Relaxed structures: CuInS2

Films of CuInS2 with (110) faces were cut to different thicknesses. Each has the bulk's composition, and bare surfaces. The in-plane lattice was held at the bulk's, and all atoms relaxed.

The (110) surface of CuInS2 (I-42d), 3.9 Å film, relaxed in r2SCAN (VASP):
8
Lattice="6.7993 -0.0015 0 -2.3135 6.3936 0 0 0 15.1816" pbc="T T F"
S 2.17 1.195 6.335
S 4.264 3.911 6.637
In -1.859 6.16 7.227
Cu 2.118 3.117 7.413
Cu 0.962 6.314 7.768
In -0.703 2.963 7.954
S 5.421 0.714 8.545
S 1.014 4.392 8.847

The (110) surface of CuInS2 (I-42d), 5.8 Å film, relaxed in r2SCAN (VASP):
12
Lattice="6.7993 -0.0015 0 -2.3135 6.3936 0 0 0 17.1217" pbc="T T F"
S 2.358 0.947 6.434
S 4.409 3.959 6.504
Cu 2.431 3.034 7.149
In -1.995 6.3 7.097
S 1.057 4.26 8.459
Cu 2.926 0.331 8.561
In 5.612 3.217 8.561
S 5.396 0.752 8.662
In 2.439 2.928 10.025
Cu -2.097 6.271 9.973
S 4.504 4.096 10.618
S 2.154 0.657 10.688

The (110) surface of CuInS2 (I-42d), 7.8 Å film, relaxed in r2SCAN (VASP):
16
Lattice="6.7993 -0.0015 0 -2.3135 6.3936 0 0 0 19.0619" pbc="T T F"
S 2.362 0.954 6.4
S 4.403 3.967 6.502
Cu 2.468 3.023 7.142
In -1.964 6.306 7.095
Cu 3.159 0.091 8.35
In 5.559 3.179 8.542
S 1.062 4.143 8.47
S 5.452 0.708 8.703
S 2.052 0.709 10.359
In 2.16 3.18 10.52
S 4.461 4.142 10.592
Cu 6.559 0.091 10.712
Cu -0.932 3.024 11.92
In 1.435 6.305 11.967
S 1.003 3.967 12.56
S 5.762 0.953 12.662
